Relaxed structures: TiNbB4

In TiNbB4, every Ti atom was replaced by Sc, Zr or Hf. Each began in the structure of TiNbB4, and the atoms and the lattice relaxed within its symmetry.

TiNbB4 (P6/mmm), relaxed in r2SCAN (our DFT code):
{"group": "P6/mmm", "cell": {"a": 3.065, "c": 6.537}, "sites": [["B", "4h", "1/3", "2/3", 0.2583], ["Nb", "1a", 0, 0, 0], ["Ti", "1b", 0, 0, 0.5]]}

TiNbB4 (P6/mmm), relaxed in LDA (GPAW):
{"group": "P6/mmm", "cell": {"a": 3.034, "c": 6.416}, "sites": [["B", "4h", "1/3", "2/3", 0.2581], ["Nb", "1a", 0, 0, 0], ["Ti", "1b", 0, 0, 0.5]]}

TiNbB4 (P6/mmm), relaxed in LAK (VASP):
{"group": "P6/mmm", "cell": {"a": 3.082, "c": 6.636}, "sites": [["B", "4h", "1/3", "2/3", 0.2597], ["Nb", "1a", 0, 0, 0], ["Ti", "1b", 0, 0, 0.5]]}

TiNbB4 (P6/mmm), relaxed in WC (SIESTA):
{"group": "P6/mmm", "cell": {"a": 3.073, "c": 6.469}, "sites": [["B", "4h", "1/3", "2/3", 0.2579], ["Nb", "1a", 0, 0, 0], ["Ti", "1b", 0, 0, 0.5]]}

ScNbB4 (P6/mmm), relaxed in PBEsol (our DFT code):
{"group": "P6/mmm", "cell": {"a": 3.082, "c": 6.812}, "sites": [["B", "4h", "1/3", "2/3", 0.2454], ["Nb", "1a", 0, 0, 0], ["Sc", "1b", 0, 0, 0.5]]}

ScNbB4 (P6/mmm), relaxed in LDA (GPAW):
{"group": "P6/mmm", "cell": {"a": 3.056, "c": 6.756}, "sites": [["B", "4h", "1/3", "2/3", 0.2456], ["Nb", "1a", 0, 0, 0], ["Sc", "1b", 0, 0, 0.5]]}

ScNbB4 (P6/mmm), relaxed in LAK (VASP):
{"group": "P6/mmm", "cell": {"a": 3.11, "c": 6.982}, "sites": [["B", "4h", "1/3", "2/3", 0.247], ["Nb", "1a", 0, 0, 0], ["Sc", "1b", 0, 0, 0.5]]}

ScNbB4 (P6/mmm), relaxed in WC (SIESTA):
{"group": "P6/mmm", "cell": {"a": 3.094, "c": 6.805}, "sites": [["B", "4h", "1/3", "2/3", 0.2456], ["Nb", "1a", 0, 0, 0], ["Sc", "1b", 0, 0, 0.5]]}

ZrNbB4 (P6/mmm), relaxed in r2SCAN (our DFT code):
{"group": "P6/mmm", "cell": {"a": 3.132, "c": 6.866}, "sites": [["B", "4h", "1/3", "2/3", 0.2416], ["Nb", "1a", 0, 0, 0], ["Zr", "1b", 0, 0, 0.5]]}

ZrNbB4 (P6/mmm), relaxed in PBEsol (our DFT code):
{"group": "P6/mmm", "cell": {"a": 3.124, "c": 6.784}, "sites": [["B", "4h", "1/3", "2/3", 0.2419], ["Nb", "1a", 0, 0, 0], ["Zr", "1b", 0, 0, 0.5]]}

ZrNbB4 (P6/mmm), relaxed in LDA (GPAW):
{"group": "P6/mmm", "cell": {"a": 3.098, "c": 6.736}, "sites": [["B", "4h", "1/3", "2/3", 0.2419], ["Nb", "1a", 0, 0, 0], ["Zr", "1b", 0, 0, 0.5]]}

ZrNbB4 (P6/mmm), relaxed in LAK (VASP):
{"group": "P6/mmm", "cell": {"a": 3.153, "c": 6.947}, "sites": [["B", "4h", "1/3", "2/3", 0.2434], ["Nb", "1a", 0, 0, 0], ["Zr", "1b", 0, 0, 0.5]]}

ZrNbB4 (P6/mmm), relaxed in WC (SIESTA):
{"group": "P6/mmm", "cell": {"a": 3.137, "c": 6.776}, "sites": [["B", "4h", "1/3", "2/3", 0.2423], ["Nb", "1a", 0, 0, 0], ["Zr", "1b", 0, 0, 0.5]]}

HfNbB4 (P6/mmm), relaxed in r2SCAN (our DFT code):
{"group": "P6/mmm", "cell": {"a": 3.12, "c": 6.786}, "sites": [["B", "4h", "1/3", "2/3", 0.2457], ["Hf", "1b", 0, 0, 0.5], ["Nb", "1a", 0, 0, 0]]}

HfNbB4 (P6/mmm), relaxed in PBEsol (our DFT code):
{"group": "P6/mmm", "cell": {"a": 3.113, "c": 6.719}, "sites": [["B", "4h", "1/3", "2/3", 0.2455], ["Hf", "1b", 0, 0, 0.5], ["Nb", "1a", 0, 0, 0]]}

HfNbB4 (P6/mmm), relaxed in LDA (GPAW):
{"group": "P6/mmm", "cell": {"a": 3.088, "c": 6.682}, "sites": [["B", "4h", "1/3", "2/3", 0.245], ["Hf", "1b", 0, 0, 0.5], ["Nb", "1a", 0, 0, 0]]}

HfNbB4 (P6/mmm), relaxed in LAK (VASP):
{"group": "P6/mmm", "cell": {"a": 3.137, "c": 6.873}, "sites": [["B", "4h", "1/3", "2/3", 0.2479], ["Hf", "1b", 0, 0, 0.5], ["Nb", "1a", 0, 0, 0]]}

HfNbB4 (P6/mmm), relaxed in WC (SIESTA):
{"group": "P6/mmm", "cell": {"a": 3.124, "c": 6.721}, "sites": [["B", "4h", "1/3", "2/3", 0.2459], ["Hf", "1b", 0, 0, 0.5], ["Nb", "1a", 0, 0, 0]]}

ZrNbB4 (P6/mmm), held on the lattice of TiNbB4, relaxed in r2SCAN (our DFT code):
{"group": "P6/mmm", "cell": {"a": 3.064, "c": 6.538}, "sites": [["B", "4h", "1/3", "2/3", 0.2424], ["Nb", "1a", 0, 0, 0], ["Zr", "1b", 0, 0, 0.5]]}

ZrNbB4 (P6/mmm), held on the lattice of TiNbB4, relaxed in PBEsol (our DFT code):
{"group": "P6/mmm", "cell": {"a": 3.058, "c": 6.462}, "sites": [["B", "4h", "1/3", "2/3", 0.2427], ["Nb", "1a", 0, 0, 0], ["Zr", "1b", 0, 0, 0.5]]}

ZrNbB4 (P6/mmm), held on the lattice of TiNbB4, relaxed in LDA (GPAW):
{"group": "P6/mmm", "cell": {"a": 3.034, "c": 6.416}, "sites": [["B", "4h", "1/3", "2/3", 0.2426], ["Nb", "1a", 0, 0, 0], ["Zr", "1b", 0, 0, 0.5]]}

ZrNbB4 (P6/mmm), held on the lattice of TiNbB4, relaxed in LAK (VASP):
{"group": "P6/mmm", "cell": {"a": 3.082, "c": 6.636}, "sites": [["B", "4h", "1/3", "2/3", 0.2439], ["Nb", "1a", 0, 0, 0], ["Zr", "1b", 0, 0, 0.5]]}

ZrNbB4 (P6/mmm), held on the lattice of TiNbB4, relaxed in WC (SIESTA):
{"group": "P6/mmm", "cell": {"a": 3.073, "c": 6.469}, "sites": [["B", "4h", "1/3", "2/3", 0.243], ["Nb", "1a", 0, 0, 0], ["Zr", "1b", 0, 0, 0.5]]}
